Crystal record: WHfSe4 (Pmn21)

This crystal was derived from WSnS4 (Pmn21; itself made from WTe2 by substitution) by replacing S by Se, then replacing Sn by Hf.

How was it computed?
Structure relaxed by rev-vdW-DF2 in the program VASP.

Computing times, on virtual CPUs of a shared server
Method | k-points | One run
rev-vdW-DF2 (VASP) | 9×5×3 | 3.1 min on 8 CPUs
LAK (VASP) | 9×5×3 | 8.3 min on 2 CPUs
One run is the wall time to compute the 12-atom cell from scratch, at fixed geometry with those k-points, plus any analysis of its bands, orbitals and charges, which differs between methods.

A machine-learned potential finds that this structure, once disturbed, distorts and gains at least 46 meV per atom. The density of states is a broadened average over interpolated bands, and can be 20% or more from the value at the Fermi level itself.

Where are the atoms?
The crystal is orthorhombic (Pmn21). Its primitive cell in extended XYZ format, in Å:
12
Lattice="3.5017 0 0 0 6.0739 0 0 0 12.6236" pbc="T T T"
Se 1.751 4.576 11.081
Se 0 1.498 4.769
Se 1.751 4.641 4.736
Se 0 1.433 11.047
Se 0 5.653 8.046
Se 1.751 0.421 1.734
Se 0 3.567 1.764
Se 1.751 2.507 8.076
Hf 1.751 2.501 0.098
Hf 0 3.573 6.41
W 1.751 0.526 6.406
W 0 5.548 0.094

What does the calculation predict?
Property | rev-vdW-DF2
Formation energy (eV/atom) | −0.755
Volume per atom (Å³) | 22.37
Density of states within 0.4 eV of E_F (states/eV per atom) | 0.52

It has no band gap in rev-vdW-DF2, and the states at the Fermi level are mainly W d and Se p.